La2Sc2PbSi (I4mm)

La2Sc2PbSi was derived from La2Sc2GeSi (I4mm; itself made from LaScSi by substitution) by replacing Ge by Pb.

PBEsol: plane-wave DFT (VASP), gave the structure
PET-OMAD-S: machine-learned potential, relaxed for itself
r2SCAN: meta-GGA DFT (VASP), at the PBEsol geometry

Computing times, on virtual CPUs of a shared server
Method | k-points | One run
PBEsol (VASP) | 8×8×8 | 4.9 min on 1 CPU
r2SCAN (VASP) | 8×8×8 | 6 min on 2 CPUs
PET-OMAD-S | n/a | under 1 s on 1 CPU
One run is the wall time to compute the 6-atom cell from scratch, at fixed geometry with those k-points, plus any analysis of its bands, orbitals and charges, which differs between methods.

The density of states is a broadened average over interpolated bands, and can be 20% or more from the value at the Fermi level itself.

Tetragonal, I4mm (No. 107), with a = 4.418 Å, c = 16.397 Å
Si 2a (0, 0, 0.8820)
Sc 4b (0, 1/2, 0.4910)
Pb 2a (0, 0, 0.1226)
La 2a (0, 0, 0.3292), 2a (0, 0, 0.6841)

At 0 K, PET-OMAD-S finds it unstable, with imaginary vibration in a supercell of 24 atoms (down to 47i cm⁻¹).

Property | PBEsol | PET-OMAD-S | r2SCAN
Formation energy (eV/atom) | −0.569 | −0.545 | n/a
Volume per atom (Å³) | 26.68 | 26.59 | n/a
Bulk modulus (GPa) | n/a | 58 | n/a
Density of states at E_F (states/eV per atom) | 1.40 | n/a | 1.25

It has no band gap in PBEsol, and the states at the Fermi level are mainly Sc d and La d.